Relaxed structures: TiMnTe4

Hydrostatic pressure was applied to TiMnTe4. The atoms and the lattice relaxed at each pressure.

TiMnTe4 (C2/m), at 2 GPa, spin-polarized, relaxed in r2SCAN+rVV10 (VASP):
{"group": "C2/m", "cell": {"a": 14.019, "b": 3.811, "c": 6.53, "beta": 117.5}, "sites": [["Mn", "2a", 0, 0, 0], ["Te", "4i", 0.131, 0, 0.4594], ["Te", "4i", 0.1313, 0.5, 0.9659], ["Ti", "2d", 0, 0.5, 0.5]]}

TiMnTe4 (C2/m), at 2 GPa, spin-polarized, relaxed in rev-vdW-DF2 (VASP):
{"group": "C2/m", "cell": {"a": 14.012, "b": 3.703, "c": 6.357, "beta": 116.49}, "sites": [["Mn", "2a", 0, 0, 0], ["Te", "4i", 0.1313, 0.5, 0.9719], ["Te", "4i", 0.1337, 0, 0.4583], ["Ti", "2d", 0, 0.5, 0.5]]}

TiMnTe4 (C2/m), at 4 GPa, spin-polarized, relaxed in r2SCAN+rVV10 (VASP):
{"group": "C2/m", "cell": {"a": 13.796, "b": 3.77, "c": 6.455, "beta": 117.66}, "sites": [["Mn", "2a", 0, 0, 0], ["Te", "4i", 0.1334, 0, 0.4615], ["Te", "4i", 0.1341, 0.5, 0.9692], ["Ti", "2d", 0, 0.5, 0.5]]}

TiMnTe4 (C2/m), at 4 GPa, spin-polarized, relaxed in rev-vdW-DF2 (VASP):
{"group": "C2/m", "cell": {"a": 13.802, "b": 3.661, "c": 6.271, "beta": 116.44}, "sites": [["Mn", "2a", 0, 0, 0], ["Te", "4i", 0.1336, 0.5, 0.9744], ["Te", "4i", 0.1358, 0, 0.4604], ["Ti", "2d", 0, 0.5, 0.5]]}

TiMnTe4 (C2/m), at 6 GPa, spin-polarized, relaxed in r2SCAN+rVV10 (VASP):
{"group": "C2/m", "cell": {"a": 13.623, "b": 3.734, "c": 6.383, "beta": 117.64}, "sites": [["Mn", "2a", 0, 0, 0], ["Te", "4i", 0.1352, 0, 0.463], ["Te", "4i", 0.1361, 0.5, 0.9716], ["Ti", "2d", 0, 0.5, 0.5]]}

TiMnTe4 (C2/m), at 6 GPa, spin-polarized, relaxed in rev-vdW-DF2 (VASP):
{"group": "C2/m", "cell": {"a": 13.645, "b": 3.624, "c": 6.195, "beta": 116.35}, "sites": [["Mn", "2a", 0, 0, 0], ["Te", "4i", 0.1353, 0.5, 0.9761], ["Te", "4i", 0.1374, 0, 0.4621], ["Ti", "2d", 0, 0.5, 0.5]]}

TiMnTe4 (C2/m), at 8 GPa, spin-polarized, relaxed in r2SCAN+rVV10 (VASP):
{"group": "C2/m", "cell": {"a": 13.49, "b": 3.7, "c": 6.317, "beta": 117.59}, "sites": [["Mn", "2a", 0, 0, 0], ["Te", "4i", 0.1367, 0, 0.4643], ["Te", "4i", 0.1378, 0.5, 0.9736], ["Ti", "2d", 0, 0.5, 0.5]]}

TiMnTe4 (C2/m), at 8 GPa, spin-polarized, relaxed in rev-vdW-DF2 (VASP):
{"group": "C2/m", "cell": {"a": 13.52, "b": 3.592, "c": 6.128, "beta": 116.23}, "sites": [["Mn", "2a", 0, 0, 0], ["Te", "4i", 0.1366, 0.5, 0.9775], ["Te", "4i", 0.1387, 0, 0.4634], ["Ti", "2d", 0, 0.5, 0.5]]}
